Relaxed structures: Li2AgAl

In Li2AgAl, every Ag atom was replaced by Ru, Rh or Pd. Each began in the structure of Li2AgAl, and the atoms and the lattice relaxed within its symmetry.

Li2RuAl (F-43m), relaxed in PBE (Quantum ESPRESSO):
{"group": "F-43m", "cell": {"a": 5.99}, "sites": [["Al", "4a", 0, 0, 0], ["Li", "4b", 0, 0, 0.5], ["Li", "4c", 0.25, 0.25, 0.25], ["Ru", "4d", 0.25, 0.25, 0.75]]}

Li2RuAl (F-43m), relaxed in r2SCAN (GPAW):
{"group": "F-43m", "cell": {"a": 5.967}, "sites": [["Al", "4a", 0, 0, 0], ["Li", "4b", 0, 0, 0.5], ["Li", "4c", 0.25, 0.25, 0.25], ["Ru", "4d", 0.25, 0.25, 0.75]]}
